Relaxed structures: ZrSi2N4

In ZrSi2N4, every Si atom was replaced by Sn or Hf. Each began in the structure of ZrSi2N4, and the atoms and the lattice relaxed within its symmetry.

ZrSn2N4 (Pm), relaxed in PBE:
{"group": "Pm", "cell": {"a": 8.758, "b": 3.492, "c": 8.895, "beta": 117.5}, "sites": [["N", "1a", 0.3293, 0, 0.3246], ["N", "1a", 0.343, 0, 0.6787], ["N", "1a", 0.701, 0, 0.02], ["N", "1a", 0.9875, 0, 0.6367], ["N", "1b", 0.0204, 0.5, 0.3364], ["N", "1b", 0.2824, 0.5, 0.9833], ["N", "1b", 0.6585, 0.5, 0.3238], ["N", "1b", 0.6782, 0.5, 0.6876], ["Sn", "1a", 0.2395, 0, 0.8424], ["Sn", "1a", 0.6019, 0, 0.7585], ["Sn", "1b", 0.7635, 0.5, 0.1595], ["Sn", "1b", 0.8396, 0.5, 0.5739], ["Zr", "1a", 0.158, 0, 0.4256], ["Zr", "1b", 0.3974, 0.5, 0.2489]]}
